Relaxed structures: SiGe5N8

In SiGe5N8, one N atom in 16 (site 1 of 8) was replaced by C, O or S. All runs used one cell of 28 atoms, in which the atoms and the lattice relaxed.

C substituting for N (site 1 of 8) in SiGe5N8 (Pm), 1 in 16, spin-polarized, relaxed in r2SCAN (VASP):
28
Lattice="0 0 6.0938 8.0237 -0.0118 0 4.0016 6.9662 0" pbc="T T T"
N 7 2.329 0.747
N 10.592 4.851 0.749
N 6.531 6.775 0.748
Ge 5.487 1.223 0.756
Ge 2.289 1.636 0.755
N 4.001 2.315 0.764
Ge 4.245 4.129 0.758
N 5.574 0.231 2.285
N 1.354 2.045 2.285
Si 7.789 2.747 2.285
C 8.005 4.571 2.285
N 5.042 4.699 2.285
Ge 9.733 5.354 2.285
Ge 6.536 5.769 2.285
Ge 5.487 1.223 3.815
Ge 2.289 1.636 3.815
N 4.001 2.315 3.806
N 7 2.329 3.824
Ge 4.245 4.129 3.813
N 10.592 4.851 3.821
N 6.531 6.775 3.822
N 5.477 0.191 5.332
N 1.366 2.143 5.332
Si 7.789 2.827 5.332
N 5.122 4.63 5.332
N 8.005 4.568 5.332
Ge 9.697 5.321 5.332
Ge 6.576 5.748 5.332

C substituting for N (site 1 of 8) in SiGe5N8 (Pm), 1 in 16, spin-polarized, relaxed in PBEsol (GPAW):
28
Lattice="0 0 6.1221 8.0664 -0.012 0 4.0227 7.0041 0" pbc="T T T"
Ge 5.508 1.218 0.76
Ge 2.296 1.662 0.759
N 4.024 2.328 0.769
N 7.019 2.344 0.75
Ge 4.284 4.151 0.761
N 10.651 4.852 0.753
N 6.582 6.83 0.753
N 5.606 0.217 2.296
N 1.346 2.06 2.296
Si 7.814 2.769 2.296
C 8.045 4.592 2.296
N 5.08 4.739 2.296
Ge 9.783 5.365 2.296
Ge 6.587 5.813 2.296
Ge 5.508 1.218 3.832
Ge 2.296 1.662 3.833
N 4.024 2.328 3.823
N 7.019 2.344 3.842
Ge 4.284 4.151 3.83
N 10.651 4.852 3.838
N 6.582 6.83 3.839
N 5.499 0.177 5.357
N 1.36 2.162 5.357
Si 7.811 2.844 5.357
N 8.045 4.592 5.357
N 5.169 4.657 5.357
Ge 9.753 5.334 5.357
Ge 6.623 5.797 5.357

O substituting for N (site 1 of 8) in SiGe5N8 (Pm), 1 in 16, relaxed in r2SCAN (VASP):
28
Lattice="0 0 6.1174 7.9704 -0.1198 0 3.8808 6.9633 0" pbc="T T T"
Ge 2.206 1.617 0.734
N 10.492 4.776 0.746
N 6.283 6.762 0.712
Ge 5.411 1.16 0.764
N 3.93 2.255 0.771
N 6.912 2.298 0.773
Ge 4.178 4.067 0.766
N 5.436 0.103 2.294
N 1.31 2.011 2.294
Si 7.741 2.658 2.294
O 8.115 4.288 2.294
N 5.007 4.595 2.294
Ge 9.683 5.252 2.294
Ge 6.43 5.792 2.294
Ge 5.411 1.16 3.824
N 3.93 2.255 3.817
N 6.912 2.298 3.815
Ge 4.178 4.067 3.823
N 10.492 4.776 3.843
Ge 2.206 1.617 3.854
N 6.283 6.762 3.876
N 5.457 0.138 5.353
N 1.306 2.241 5.353
Si 7.677 2.811 5.353
N 5.044 4.525 5.353
N 7.876 4.548 5.353
Ge 9.575 5.262 5.353
Ge 6.435 5.716 5.353

O substituting for N (site 1 of 8) in SiGe5N8 (Pm), 1 in 16, relaxed in PBEsol (GPAW):
28
Lattice="0 0 6.1536 8.0147 -0.0932 0 3.9262 7.0048 0" pbc="T T T"
Ge 2.227 1.648 0.742
N 6.399 6.819 0.732
Ge 5.442 1.17 0.768
N 3.964 2.282 0.776
N 6.944 2.331 0.777
Ge 4.23 4.101 0.772
N 10.554 4.792 0.753
N 5.459 0.112 2.308
N 1.316 2.062 2.308
Si 7.762 2.704 2.308
O 8.094 4.387 2.308
N 5.075 4.637 2.308
Ge 9.743 5.291 2.308
Ge 6.514 5.827 2.308
Ge 5.442 1.17 3.847
N 3.964 2.282 3.839
N 6.944 2.331 3.838
Ge 4.23 4.101 3.843
Ge 2.227 1.648 3.874
N 10.554 4.792 3.862
N 6.399 6.819 3.883
N 5.498 0.14 5.384
N 1.307 2.243 5.384
Si 7.712 2.842 5.384
N 5.095 4.582 5.384
N 7.932 4.582 5.384
Ge 9.642 5.292 5.384
Ge 6.504 5.775 5.384

S substituting for N (site 1 of 8) in SiGe5N8 (Pm), 1 in 16, relaxed in r2SCAN (VASP):
28
Lattice="0 0 6.1751 8.1028 -0.0684 0 3.9919 7.0867 0" pbc="T T T"
Ge 5.491 1.213 0.739
Ge 2.277 1.658 0.737
N 7.07 2.26 0.74
Ge 4.276 4.137 0.735
N 10.77 4.969 0.716
N 6.426 6.896 0.714
N 4.002 2.321 0.773
N 5.624 0.259 2.316
N 1.347 2.03 2.316
Si 7.822 2.529 2.316
N 5.043 4.691 2.316
S 8.078 4.661 2.316
Ge 10.134 5.582 2.316
Ge 6.295 6.024 2.316
Ge 5.491 1.213 3.892
Ge 2.277 1.658 3.894
N 4.002 2.321 3.858
N 7.07 2.26 3.891
Ge 4.276 4.137 3.897
N 10.77 4.969 3.915
N 6.426 6.896 3.918
N 5.446 0.141 5.403
N 1.37 2.25 5.403
Si 7.853 2.85 5.403
N 5.239 4.563 5.403
N 8.067 4.595 5.403
Ge 9.759 5.378 5.403
Ge 6.626 5.794 5.403

S substituting for N (site 1 of 8) in SiGe5N8 (Pm), 1 in 16, relaxed in PBEsol (GPAW):
28
Lattice="0 0 6.2048 8.129 -0.0673 0 4.0061 7.1239 0" pbc="T T T"
Ge 5.502 1.207 0.741
Ge 2.275 1.685 0.739
N 7.077 2.273 0.74
Ge 4.313 4.153 0.736
N 10.821 4.988 0.716
N 6.442 6.949 0.713
N 4.015 2.331 0.78
N 5.645 0.248 2.327
N 1.339 2.047 2.327
Si 7.826 2.541 2.327
N 5.079 4.714 2.327
S 8.104 4.684 2.327
Ge 10.173 5.595 2.327
Ge 6.326 6.073 2.327
Ge 5.502 1.207 3.913
Ge 2.275 1.685 3.915
N 4.015 2.331 3.874
N 7.077 2.273 3.913
Ge 4.313 4.153 3.917
N 10.821 4.988 3.937
N 6.442 6.949 3.94
N 5.437 0.124 5.429
N 1.365 2.291 5.429
Si 7.855 2.879 5.429
N 5.299 4.562 5.429
N 8.094 4.626 5.429
Ge 9.797 5.393 5.429
Ge 6.662 5.843 5.429
